Relaxed structures: NbBr2I2

In NbBr2I2, one Br atom in 12 was replaced by S, Cl or Se. All runs used one cell of 30 atoms, in which the atoms and the lattice relaxed.

NbBr2I2 (Immm), relaxed in r2SCAN+D3(BJ):
{"group": "Immm", "cell": {"a": 7.62, "b": 8.576, "c": 10.055}, "sites": [["Br", "8n", 0.2377, 0.2878, 0], ["I", "4i", 0, 0, 0.2229], ["I", "4j", 0, 0.5, 0.3089], ["Nb", "4e", 0.2106, 0, 0]]}

NbBr2I2 (Immm), relaxed in rVV10:
{"group": "Immm", "cell": {"a": 7.715, "b": 8.569, "c": 9.915}, "sites": [["Br", "8n", 0.2373, 0.2913, 0], ["I", "4i", 0, 0, 0.2293], ["I", "4j", 0, 0.5, 0.303], ["Nb", "4e", 0.2103, 0, 0]]}

S substituting for Br in NbBr2I2 (Immm), 1 in 12, spin-polarized, relaxed in r2SCAN+D3(BJ):
30
Lattice="-0.0052 -8.5725 0 0 0 9.9376 -11.5324 -4.2933 -4.9688" pbc="T T T"
I -7.611 -4.272 -3.02
I -7.742 -8.592 -2.246
Br -9.52 -11.07 0
Nb -9.349 -8.597 0
Nb -6.171 -8.582 0
Nb -1.819 -8.568 0
Br -9.539 -6.127 0
Br -5.887 -6.125 0
Br -1.837 -6.09 0
Br -5.853 -2.46 0
Br -1.833 -2.466 0
I -3.908 -8.565 1.937
I -7.742 -8.592 2.246
I -0.008 -0.011 2.16
I -3.813 -4.29 2.73
I -7.611 -4.272 3.02
I -0.006 -4.314 3.051
S -9.706 -10.501 4.969
Br -5.639 -10.389 4.969
Br -2.03 -6.776 4.969
Br -9.652 -6.736 4.969
Br -5.653 -6.743 4.969
Nb -5.411 -4.285 4.969
Nb -2.193 -4.306 4.969
Nb -9.721 -4.087 4.969
Br -2.003 -1.834 4.969
I -0.006 -4.314 6.887
I -3.813 -4.29 7.207
I -0.008 -0.011 7.777
I -3.908 -8.565 8.001

S substituting for Br in NbBr2I2 (Immm), 1 in 12, spin-polarized, relaxed in rVV10:
30
Lattice="-0.0032 -8.5648 0 0 0 9.8061 -11.656 -4.2867 -4.903" pbc="T T T"
I -7.702 -4.257 -2.919
I -7.825 -8.594 -2.281
Br -9.624 -11.098 0
Nb -9.447 -8.595 0
Nb -6.241 -8.576 0
Nb -1.812 -8.555 0
Br -9.643 -6.096 0
Br -5.951 -6.092 0
Br -1.842 -6.048 0
Br -5.91 -2.489 0
Br -1.828 -2.492 0
I -3.938 -8.557 1.959
I -0.016 -8.568 2.197
I -7.825 -8.594 2.281
I -3.857 -4.286 2.634
I -7.702 -4.257 2.919
I -0.006 -4.318 2.952
S -9.804 -10.446 4.903
Br -5.694 -10.344 4.903
Br -5.727 -6.763 4.903
Br -2.064 -6.806 4.903
Br -9.752 -6.749 4.903
Nb -5.476 -4.277 4.903
Nb -2.216 -4.305 4.903
Nb -9.832 -4.066 4.903
Br -2.023 -1.803 4.903
I -0.006 -4.318 6.854
I -3.857 -4.286 7.172
I -0.016 -8.568 7.61
I -3.938 -8.557 7.847

Cl substituting for Br in NbBr2I2 (Immm), 1 in 12, relaxed in r2SCAN+D3(BJ):
30
Lattice="0.0098 -8.5508 0 0 0 10.0394 -11.4188 -4.2621 -5.0197" pbc="T T T"
I -7.613 -4.242 -3.099
I -11.407 -12.806 -2.777
I -7.612 -8.552 -2.245
I -11.412 -8.55 -1.924
Br -9.414 -11.016 0
Nb -9.212 -8.548 0
Nb -6.006 -8.54 0
Nb -1.59 -8.536 0
Br -9.42 -6.081 0
Br -5.807 -6.073 0
Br -1.767 -6.068 0
Br -5.797 -2.455 0
Br -1.812 -2.452 0
I -11.412 -8.55 1.924
I -3.798 -8.528 1.919
I -7.612 -8.552 2.245
I -11.407 -12.806 2.777
I -3.801 -4.266 2.778
I -7.613 -4.242 3.099
Cl -9.623 -10.486 5.02
Br -5.594 -10.338 5.02
Br -9.61 -6.728 5.02
Br -5.629 -6.719 5.02
Br -2.004 -6.744 5.02
Nb -9.812 -4.254 5.02
Nb -5.404 -4.255 5.02
Nb -2.196 -4.276 5.02
Br -1.981 -1.81 5.02
I -3.801 -4.266 7.261
I -3.798 -8.528 8.12

Cl substituting for Br in NbBr2I2 (Immm), 1 in 12, relaxed in rVV10:
30
Lattice="0.0104 -8.5396 0 0 0 9.9004 -11.5592 -4.2559 -4.9502" pbc="T T T"
I -7.705 -4.232 -2.999
I -11.545 -12.783 -2.677
I -7.708 -8.548 -2.278
I -11.551 -8.542 -1.957
Br -9.527 -11.036 0
Nb -9.324 -8.54 0
Nb -6.085 -8.531 0
Nb -1.606 -8.521 0
Br -9.534 -6.045 0
Br -5.886 -6.036 0
Br -1.788 -6.025 0
Br -5.87 -2.485 0
Br -1.83 -2.477 0
I -3.845 -8.516 1.949
I -11.551 -8.542 1.957
I -7.708 -8.548 2.278
I -11.545 -12.783 2.677
I -3.846 -4.262 2.677
I -7.705 -4.232 2.999
Cl -9.741 -10.435 4.95
Br -5.654 -10.292 4.95
Br -2.033 -6.769 4.95
Br -9.733 -6.745 4.95
Br -5.699 -6.74 4.95
Nb -2.224 -4.273 4.95
Nb -9.932 -4.241 4.95
Nb -5.466 -4.248 4.95
Br -2.004 -1.778 4.95
I -3.846 -4.262 7.224
I -3.845 -8.516 7.951

Se substituting for Br in NbBr2I2 (Immm), 1 in 12, spin-polarized, relaxed in r2SCAN+D3(BJ):
30
Lattice="-0.0129 -8.5992 0 0 0 9.9428 -11.5418 -4.317 -4.9714" pbc="T T T"
I -7.616 -4.31 -3.023
I -7.749 -8.616 -2.245
Br -9.532 -11.098 0
Nb -9.359 -8.625 0
Nb -6.177 -8.616 0
Nb -1.834 -8.61 0
Br -9.548 -6.154 0
Br -5.889 -6.159 0
Br -1.861 -6.13 0
Br -5.863 -2.469 0
Br -1.84 -2.484 0
I -3.918 -8.607 1.939
I -7.749 -8.616 2.245
I -0.011 -0.02 2.157
I -3.821 -4.311 2.733
I -7.616 -4.31 3.023
I -0.01 -4.317 3.055
Se -9.714 -10.433 4.971
Br -5.661 -10.444 4.971
Br -9.659 -6.755 4.971
Br -5.645 -6.776 4.971
Br -2.025 -6.788 4.971
Nb -5.42 -4.314 4.971
Nb -2.201 -4.318 4.971
Nb -9.73 -4.128 4.971
Br -2.017 -1.846 4.971
I -0.01 -4.317 6.888
I -3.821 -4.311 7.21
I -0.011 -0.02 7.785
I -3.918 -8.607 8.003

Se substituting for Br in NbBr2I2 (Immm), 1 in 12, spin-polarized, relaxed in rVV10:
30
Lattice="-0.0121 -8.5954 0 0 0 9.8172 -11.6659 -4.314 -4.9086" pbc="T T T"
I -7.71 -4.302 -2.925
I -7.83 -8.615 -2.278
Br -9.638 -11.126 0
Nb -9.456 -8.623 0
Nb -6.244 -8.613 0
Nb -1.829 -8.605 0
Br -9.653 -6.123 0
Br -5.95 -6.128 0
Br -1.866 -6.094 0
Br -5.921 -2.499 0
Br -1.838 -2.514 0
I -3.948 -8.605 1.964
I -0.016 -0.017 2.194
I -7.83 -8.615 2.278
I -3.867 -4.31 2.639
I -7.71 -4.302 2.925
I -0.012 -4.319 2.96
Se -9.815 -10.387 4.909
Br -5.722 -10.407 4.909
Br -9.758 -6.776 4.909
Br -5.716 -6.802 4.909
Br -2.056 -6.819 4.909
Nb -5.488 -4.31 4.909
Nb -2.227 -4.318 4.909
Nb -9.845 -4.12 4.909
Br -2.041 -1.816 4.909
I -0.012 -4.319 6.857
I -3.867 -4.31 7.178
I -0.016 -0.017 7.623
I -3.948 -8.605 7.854
